Relaxed structures: CdIn2Se4

Films of CdIn2Se4 with (101) faces were cut to different thicknesses. Each has the bulk's composition, and bare surfaces. Indices refer to the conventional cell of the ordered crystal (I-42m). The in-plane lattice was held at the bulk's, and all atoms relaxed.

CdIn2Se4 (I-42m), relaxed in PBEsol (Quantum ESPRESSO):
{"group": "I-42m", "cell": {"a": 5.764, "c": 11.744}, "sites": [["Cd", "2b", 0, 0, 0.5], ["In", "4d", 0, 0.5, 0.25], ["Se", "8i", 0.2193, 0.2193, 0.1134]]}

The (101) surface of CdIn2Se4 (I-42m), 5.2 Å film, relaxed in PBEsol (Quantum ESPRESSO):
7
Lattice="7.1476 -0.0017 0 -2.3226 5.2749 0 0 0 17.083" pbc="T T F"
Se 5.392 0.469 6.677
Se -0.583 4.06 7.595
In 0.252 0.705 8.435
Cd 4.719 2.366 8.541
In 1.814 4.541 8.648
Se 2.225 2.148 9.488
Se 5.665 0.589 10.406

The (101) surface of CdIn2Se4 (I-42m), 10.4 Å film, relaxed in PBEsol (Quantum ESPRESSO):
14
Lattice="7.1476 -0.0017 0 -2.3226 5.2749 0 0 0 22.2651" pbc="T T F"
Se 5.202 0.393 6.409
Se -1.136 4.427 7.605
In 1.425 4.15 7.7
Cd 4.965 2.093 8.337
Se 2.59 2.697 9.45
In 1.198 0.527 9.837
Se 5.91 0.885 10.571
Se 0.364 4.74 11.694
In -1.015 2.702 12.429
Se 3.592 3.138 12.815
Cd 2.434 0.979 13.928
In 3.307 4.979 14.566
Se 0.007 1.782 14.66
Se 1.205 4.93 15.856

The (101) surface of CdIn2Se4 (I-42m), 15.5 Å film, relaxed in PBEsol (Quantum ESPRESSO):
21
Lattice="7.1476 -0.0017 0 -2.3226 5.2749 0 0 0 27.4472" pbc="T T F"
Se 5.232 0.384 6.399
Se -1.104 4.454 7.607
In 1.456 4.168 7.724
Cd 4.993 2.114 8.3
Se 2.628 2.696 9.458
In 1.213 0.54 9.85
Se 5.909 0.899 10.534
Se 0.388 4.694 11.673
In -1.072 2.673 12.429
Se 3.598 3.357 12.86
Cd 2.506 1.101 13.724
Se 0.103 1.819 14.587
In 3.761 4.802 15.018
Se 1.285 5.089 15.774
Se 5.181 3.727 16.913
In 3.792 1.675 17.597
Se 1.246 2.087 17.989
Cd -2.244 5.225 19.147
In 0.952 3.946 19.723
Se 4.792 0.752 19.84
Se -1.13 3.881 21.048
